Relaxed structures: Li6MgCl8

One point defect at a time was put into Li6MgCl8: Cl vacancy (6-fold site); Cl vacancy (5-fold site). The perfect cell has 30 atoms. Its lattice was held, and the atoms relaxed.

Li6MgCl8 (Fm-3m), relaxed in PBEsol (GPAW):
{"group": "Fm-3m", "cell": {"a": 10.192}, "sites": [["Cl", "8c", 0.25, 0.25, 0.25], ["Cl", "24e", 0, 0, 0.2433], ["Li", "24d", 0, 0.25, 0.25], ["Mg", "4a", 0, 0, 0]]}

Li6MgCl8 (Fm-3m), relaxed in PW91 (SIESTA):
{"group": "Fm-3m", "cell": {"a": 10.344}, "sites": [["Cl", "8c", 0.25, 0.25, 0.25], ["Cl", "24e", 0, 0, 0.2432], ["Li", "24d", 0, 0.25, 0.25], ["Mg", "4a", 0, 0, 0]]}

A neutral Cl vacancy (6-fold site) in Li6MgCl8 (Fm-3m), 30-atom cell, spin-polarized, relaxed in PBEsol (GPAW):
{"group": "P-4m2", "cell": {"a": 7.207, "c": 10.192}, "sites": [["Cl", "1a", 0, 0, 0], ["Cl", "1b", 0.5, 0.5, 0], ["Cl", "1c", 0.5, 0.5, 0.5], ["Cl", "2g", 0, 0.5, 0.0076], ["Cl", "2g", 0, 0.5, 0.4942], ["Cl", "8l", 0.2425, 0.256, 0.2512], ["Li", "2e", 0, 0, 0.2527], ["Li", "2f", 0.5, 0.5, 0.2513], ["Li", "4h", 0.2495, 0.2495, 0], ["Li", "4i", 0.2485, 0.2485, 0.5], ["Mg", "2g", 0, 0.5, 0.2511]]}

A neutral Cl vacancy (6-fold site) in Li6MgCl8 (Fm-3m), 30-atom cell, spin-polarized, relaxed in PW91 (SIESTA):
{"group": "P-4m2", "cell": {"a": 7.314, "c": 10.344}, "sites": [["Cl", "1a", 0, 0, 0], ["Cl", "1b", 0.5, 0.5, 0], ["Cl", "1c", 0.5, 0.5, 0.5], ["Cl", "2g", 0, 0.5, 0.0082], ["Cl", "2g", 0, 0.5, 0.4949], ["Cl", "8l", 0.2424, 0.2556, 0.2517], ["Li", "2e", 0, 0, 0.2545], ["Li", "2f", 0.5, 0.5, 0.2516], ["Li", "4h", 0.2492, 0.2492, 0], ["Li", "4i", 0.2481, 0.2481, 0.5], ["Mg", "2g", 0, 0.5, 0.2518]]}

A neutral Cl vacancy (5-fold site) in Li6MgCl8 (Fm-3m), 30-atom cell, spin-polarized, relaxed in PBEsol (GPAW):
{"group": "Amm2", "cell": {"a": 10.192, "b": 10.192, "c": 10.192}, "sites": [["Cl", "2a", 0, 0, 0.2438], ["Cl", "2a", 0, 0, 0.7577], ["Cl", "2b", 0.5, 0, 0.7356], ["Cl", "4c", 0.2441, 0, 0.0014], ["Cl", "4c", 0.2547, 0, 0.4997], ["Cl", "4d", 0, 0.243, 0.0007], ["Cl", "4e", 0.5, 0.2467, 0.5007], ["Cl", "8f", 0.2517, 0.2484, 0.2506], ["Li", "4c", 0.2485, 0, 0.2528], ["Li", "4c", 0.252, 0, 0.7496], ["Li", "4d", 0, 0.2499, 0.7506], ["Li", "4e", 0.5, 0.2452, 0.7523], ["Li", "8f", 0.2511, 0.2499, 0.5008], ["Mg", "2a", 0, 0, 0.0007], ["Mg", "2b", 0.5, 0, 0.4848]]}

A neutral Cl vacancy (5-fold site) in Li6MgCl8 (Fm-3m), 30-atom cell, spin-polarized, relaxed in PW91 (SIESTA):
{"group": "Amm2", "cell": {"a": 10.344, "b": 10.344, "c": 10.344}, "sites": [["Cl", "2a", 0, 0, 0.2441], ["Cl", "2a", 0, 0, 0.7582], ["Cl", "2b", 0.5, 0, 0.7328], ["Cl", "4c", 0.2444, 0, 0.0022], ["Cl", "4c", 0.2535, 0, 0.4998], ["Cl", "4d", 0, 0.2428, 0.0011], ["Cl", "4e", 0.5, 0.2484, 0.5013], ["Cl", "8f", 0.2522, 0.2481, 0.2509], ["Li", "4c", 0.2474, 0, 0.2534], ["Li", "4c", 0.2526, 0, 0.7492], ["Li", "4d", 0, 0.2499, 0.7509], ["Li", "4e", 0.5, 0.2426, 0.7526], ["Li", "8f", 0.2517, 0.2496, 0.5011], ["Mg", "2a", 0, 0, 0.001], ["Mg", "2b", 0.5, 0, 0.4786]]}
